Relaxed structures: YScZnIn

One point defect at a time was put into YScZnIn: Y-on-Zn antisite; In vacancy. The perfect cell has 32 atoms. Its lattice was held, and the atoms relaxed.

YScZnIn (F-43m), relaxed in r2SCAN+SOC:
{"group": "F-43m", "cell": {"a": 7.125}, "sites": [["In", "4c", 0.25, 0.25, 0.25], ["Sc", "4b", 0, 0, 0.5], ["Y", "4a", 0, 0, 0], ["Zn", "4d", 0.25, 0.25, 0.75]]}

A neutral Y-on-Zn antisite in YScZnIn (F-43m), 32-atom cell, relaxed in r2SCAN:
{"group": "F-43m", "cell": {"a": 14.254}, "sites": [["In", "4a", 0, 0, 0], ["In", "4b", 0, 0, 0.5], ["In", "24g", 0.0107, 0.25, 0.75], ["Sc", "16e", 0.1184, 0.1184, 0.8816], ["Sc", "16e", 0.1268, 0.1268, 0.3732], ["Y", "4d", 0.25, 0.25, 0.75], ["Y", "16e", 0.1191, 0.1191, 0.6191], ["Y", "16e", 0.1293, 0.1293, 0.1293], ["Zn", "4c", 0.25, 0.25, 0.25], ["Zn", "24f", 0, 0, 0.2466]]}

A neutral Y-on-Zn antisite in YScZnIn (F-43m), 32-atom cell, relaxed in PBEsol:
{"group": "F-43m", "cell": {"a": 14.099}, "sites": [["In", "4a", 0, 0, 0], ["In", "4b", 0, 0, 0.5], ["In", "24g", 0.0086, 0.25, 0.75], ["Sc", "16e", 0.1189, 0.1189, 0.8811], ["Sc", "16e", 0.1266, 0.1266, 0.3734], ["Y", "4d", 0.25, 0.25, 0.75], ["Y", "16e", 0.1201, 0.1201, 0.6201], ["Y", "16e", 0.1285, 0.1285, 0.1285], ["Zn", "4c", 0.25, 0.25, 0.25], ["Zn", "24f", 0, 0, 0.2472]]}

A neutral Y-on-Zn antisite in YScZnIn (F-43m), 32-atom cell, relaxed in r2SCAN+SOC:
{"group": "F-43m", "cell": {"a": 14.251}, "sites": [["In", "4a", 0, 0, 0], ["In", "4b", 0, 0, 0.5], ["In", "24g", 0.0108, 0.25, 0.75], ["Sc", "16e", 0.1185, 0.1185, 0.8815], ["Sc", "16e", 0.1268, 0.1268, 0.3732], ["Y", "4d", 0.25, 0.25, 0.75], ["Y", "16e", 0.119, 0.119, 0.619], ["Y", "16e", 0.1293, 0.1293, 0.1293], ["Zn", "4c", 0.25, 0.25, 0.25], ["Zn", "24f", 0, 0, 0.2466]]}

A neutral In vacancy in YScZnIn (F-43m), 32-atom cell, relaxed in r2SCAN:
{"group": "F-43m", "cell": {"a": 14.254}, "sites": [["In", "4b", 0, 0, 0.5], ["In", "24g", 0.008, 0.25, 0.25], ["Sc", "16e", 0.1269, 0.1269, 0.3731], ["Sc", "16e", 0.1293, 0.1293, 0.8707], ["Y", "16e", 0.1091, 0.1091, 0.1091], ["Y", "16e", 0.1252, 0.1252, 0.6252], ["Zn", "4c", 0.25, 0.25, 0.25], ["Zn", "4d", 0.25, 0.25, 0.75], ["Zn", "24f", 0, 0, 0.2495]]}

A neutral In vacancy in YScZnIn (F-43m), 32-atom cell, relaxed in PBEsol:
{"group": "F-43m", "cell": {"a": 14.099}, "sites": [["In", "4b", 0, 0, 0.5], ["In", "24g", 0.0076, 0.25, 0.25], ["Sc", "16e", 0.1263, 0.1263, 0.3737], ["Sc", "16e", 0.1281, 0.1281, 0.8719], ["Y", "16e", 0.1102, 0.1102, 0.1102], ["Y", "16e", 0.1257, 0.1257, 0.6257], ["Zn", "4c", 0.25, 0.25, 0.25], ["Zn", "4d", 0.25, 0.25, 0.75], ["Zn", "24f", 0, 0, 0.2506]]}

A neutral In vacancy in YScZnIn (F-43m), 32-atom cell, relaxed in r2SCAN+SOC:
{"group": "F-43m", "cell": {"a": 14.251}, "sites": [["In", "4b", 0, 0, 0.5], ["In", "24g", 0.008, 0.25, 0.25], ["Sc", "16e", 0.1269, 0.1269, 0.3731], ["Sc", "16e", 0.1294, 0.1294, 0.8706], ["Y", "16e", 0.1091, 0.1091, 0.1091], ["Y", "16e", 0.1251, 0.1251, 0.6251], ["Zn", "4c", 0.25, 0.25, 0.25], ["Zn", "4d", 0.25, 0.25, 0.75], ["Zn", "24f", 0, 0, 0.2496]]}
